Relaxed structures: LiAgHgSiSe3Te

In LiAgHgSiSe3Te, every Hg atom was replaced by Mg, Zn or Cd. Each began in the structure of LiAgHgSiSe3Te, and the atoms and the lattice relaxed within its symmetry.

LiAgHgSiSe3Te (P1), relaxed in HSE06 (our DFT code):
8
Lattice="-5.9106 -0.0051 0.0258 -0.1009 5.9065 -0.014 2.9521 -2.8592 -6.0497" pbc="T T T"
Ag 1.442 1.684 -6.029
Te 0.119 -0.209 -4.489
Se -3.127 3.198 -4.273
Hg -1.466 1.509 -2.984
Si -4.444 4.41 -2.86
Se -3.164 -0.085 -1.49
Se 0.178 3.133 -1.497
Li -4.644 1.342 -0.023

LiAgHgSiSe3Te (P1), relaxed in optB86b-vdW (VASP):
8
Lattice="-5.9274 0.0027 0.0302 -0.109 5.9539 -0.0304 2.9692 -2.8689 -5.9479" pbc="T T T"
Ag 1.386 1.763 -5.916
Te 0.136 -0.25 -4.503
Se -3.106 3.196 -4.213
Hg -1.366 1.501 -2.925
Si -4.44 4.451 -2.831
Se -3.177 -0.035 -1.446
Se 0.161 3.218 -1.418
Li -4.744 1.344 -0.049

LiAgHgSiSe3Te (P1), relaxed in r2SCAN+SOC (our DFT code):
8
Lattice="-5.9075 -0.0033 0.0241 -0.1026 5.9087 -0.0164 2.9498 -2.8586 -6.0157" pbc="T T T"
Ag 1.428 1.709 -5.995
Te 0.126 -0.212 -4.489
Se -3.121 3.185 -4.249
Hg -1.439 1.499 -2.969
Si -4.439 4.409 -2.846
Se -3.162 -0.076 -1.478
Se 0.164 3.147 -1.474
Li -4.665 1.34 -0.029

LiAgHgSiSe3Te (P1), relaxed in MS0 (VASP):
8
Lattice="-5.9038 -0.0214 0.0286 -0.0845 5.9066 -0.0078 2.944 -2.8573 -5.9844" pbc="T T T"
Ag 1.412 1.652 -5.933
Te 0.115 -0.198 -4.459
Se -3.125 3.171 -4.245
Hg -1.425 1.518 -2.965
Si -4.42 4.4 -2.815
Se -3.141 -0.091 -1.463
Se 0.181 3.146 -1.45
Li -4.631 1.319 -0.019

LiAgHgSiSe3Te (P1), relaxed in HISS+SOC (our DFT code):
8
Lattice="-5.8557 -0.0007 0.0278 -0.1043 5.849 -0.0146 2.9288 -2.8328 -6.0656" pbc="T T T"
Ag 1.438 1.665 -6.049
Te 0.111 -0.197 -4.486
Se -3.092 3.166 -4.27
Hg -1.461 1.497 -2.982
Si -4.406 4.372 -2.871
Se -3.128 -0.077 -1.504
Se 0.173 3.094 -1.517
Li -4.603 1.329 -0.022

LiAgHgSiSe3Te (P1), relaxed in optB88-vdW (CP2K):
8
Lattice="-6.0316 -0.0018 0.0117 -0.1064 6.0443 -0.0164 3.0002 -2.9251 -5.9488" pbc="T T T"
Ag 1.441 1.799 -5.936
Te 0.137 -0.254 -4.501
Se -3.167 3.267 -4.228
Hg -1.456 1.501 -2.914
Si -4.539 4.496 -2.837
Se -3.28 -0.077 -1.441
Se 0.169 3.228 -1.419
Li -4.784 1.389 -0.047

LiAgMgSiSe3Te (P1), relaxed in PBEsol (our DFT code):
8
Lattice="-5.8366 0.0047 0.0352 -0.1094 5.8226 -0.0273 2.9297 -2.8095 -5.9214" pbc="T T T"
Ag 1.446 1.633 -5.928
Te 0.068 -0.141 -4.393
Se -3.047 3.115 -4.211
Si -4.389 4.371 -2.854
Mg -1.515 1.565 -2.813
Se -3.064 -0.063 -1.454
Se 0.174 3.065 -1.479
Li -4.576 1.303 -0.028

LiAgMgSiSe3Te (P1), relaxed in r2SCAN (our DFT code):
8
Lattice="-5.8621 0.0015 0.0228 -0.1066 5.8373 -0.0124 2.9278 -2.8309 -6.0245" pbc="T T T"
Ag 1.453 1.629 -6.027
Te 0.064 -0.144 -4.436
Se -3.068 3.123 -4.258
Mg -1.541 1.556 -2.865
Si -4.418 4.365 -2.899
Se -3.101 -0.079 -1.516
Se 0.17 3.046 -1.531
Li -4.57 1.318 -0.02

LiAgMgSiSe3Te (P1), relaxed in r2SCAN+SOC (our DFT code):
8
Lattice="-5.8628 0.0021 0.0228 -0.1072 5.8376 -0.0126 2.9285 -2.8311 -6.0239" pbc="T T T"
Ag 1.454 1.63 -6.027
Te 0.063 -0.143 -4.436
Se -3.068 3.123 -4.258
Mg -1.542 1.556 -2.865
Si -4.419 4.366 -2.898
Se -3.101 -0.079 -1.515
Se 0.169 3.046 -1.531
Li -4.571 1.318 -0.021

LiAgMgSiSe3Te (P1), relaxed in HISS+SOC (our DFT code):
8
Lattice="-5.8469 0.0033 0.0228 -0.1082 5.8244 -0.0116 2.9211 -2.8263 -6.0184" pbc="T T T"
Ag 1.453 1.617 -6.018
Te 0.065 -0.152 -4.414
Se -3.067 3.131 -4.245
Mg -1.544 1.555 -2.867
Si -4.411 4.358 -2.893
Se -3.1 -0.083 -1.525
Se 0.178 3.038 -1.543
Li -4.551 1.32 -0.02

LiAgZnSiSe3Te (P1), relaxed in PBEsol (our DFT code):
8
Lattice="-5.6093 0.011 0.0588 -0.1116 5.6119 -0.0307 2.8425 -2.7073 -6.1153" pbc="T T T"
Ag 1.42 1.591 -6.109
Te 0.024 -0.08 -4.49
Se -2.862 2.96 -4.266
Zn -1.412 1.484 -2.932
Si -4.208 4.223 -2.919
Se 0.109 2.911 -1.573
Se -2.878 0.026 -1.532
Li -4.438 1.225 -0.009

LiAgZnSiSe3Te (P1), relaxed in r2SCAN (our DFT code):
8
Lattice="-5.6573 0.0042 0.0403 -0.1056 5.649 -0.0132 2.8425 -2.7416 -6.1898" pbc="T T T"
Ag 1.425 1.587 -6.18
Te 0.021 -0.091 -4.515
Se -2.907 2.979 -4.308
Zn -1.452 1.482 -2.972
Si -4.256 4.228 -2.952
Se -2.936 -0.006 -1.584
Se 0.108 2.908 -1.609
Li -4.437 1.255 -0.005

LiAgZnSiSe3Te (P1), relaxed in r2SCAN+SOC (our DFT code):
8
Lattice="-5.6579 0.0051 0.0402 -0.1065 5.6498 -0.0134 2.8431 -2.7422 -6.1885" pbc="T T T"
Ag 1.426 1.588 -6.179
Te 0.021 -0.09 -4.515
Se -2.907 2.98 -4.308
Zn -1.453 1.482 -2.971
Si -4.257 4.229 -2.952
Se -2.936 -0.006 -1.583
Se 0.107 2.908 -1.608
Li -4.438 1.255 -0.006

LiAgZnSiSe3Te (P1), relaxed in HISS+SOC (our DFT code):
8
Lattice="-5.6465 0.0056 0.0387 -0.1068 5.6348 -0.0104 2.836 -2.7385 -6.1863" pbc="T T T"
Ag 1.423 1.57 -6.177
Te 0.023 -0.098 -4.494
Se -2.912 2.983 -4.299
Zn -1.46 1.482 -2.971
Si -4.252 4.218 -2.949
Se -2.94 -0.016 -1.594
Se 0.118 2.898 -1.619
Li -4.414 1.26 -0.003

LiAgZnSiSe3Te (P1), relaxed in optB88-vdW (CP2K):
8
Lattice="-5.7385 0.0049 0.0375 -0.1078 5.7258 -0.0156 2.8805 -2.7767 -6.2029" pbc="T T T"
Te 0.008 -0.105 -4.551
Se -2.938 3.027 -4.338
Zn -1.464 1.508 -2.964
Si -4.32 4.284 -2.971
Se -3.001 0.003 -1.571
Se 0.126 2.94 -1.585
Li -4.512 1.259 -0.012
Ag -1.433 4.407 -0.005

LiAgCdSiSe3Te (P1), relaxed in optB86b-vdW (VASP):
8
Lattice="-5.9051 0.0037 0.0255 -0.1097 5.9118 -0.0285 2.9534 -2.8513 -5.9922" pbc="T T T"
Ag 1.427 1.704 -5.982
Te 0.101 -0.194 -4.489
Se -3.092 3.186 -4.27
Cd -1.475 1.53 -2.897
Si -4.441 4.427 -2.88
Se -3.147 -0.064 -1.458
Se 0.175 3.144 -1.466
Li -4.664 1.341 -0.043

LiAgCdSiSe3Te (P1), relaxed in r2SCAN+SOC (our DFT code):
8
Lattice="-5.907 0.0001 0.018 -0.1061 5.8975 -0.0165 2.9448 -2.8551 -6.0166" pbc="T T T"
Ag 1.443 1.673 -6.011
Te 0.098 -0.181 -4.467
Se -3.118 3.182 -4.277
Cd -1.513 1.535 -2.906
Si -4.451 4.407 -2.885
Se -3.155 -0.096 -1.487
Se 0.179 3.117 -1.496
Li -4.625 1.344 -0.032

LiAgCdSiSe3Te (P1), relaxed in HISS+SOC (our DFT code):
8
Lattice="-5.8758 0.0015 0.0205 -0.1069 5.8656 -0.0144 2.9324 -2.8425 -6.0359" pbc="T T T"
Ag 1.446 1.647 -6.027
Te 0.093 -0.182 -4.455
Se -3.105 3.178 -4.275
Cd -1.517 1.534 -2.917
Si -4.431 4.388 -2.89
Se -3.139 -0.098 -1.505
Se 0.187 3.091 -1.52
Li -4.589 1.338 -0.028
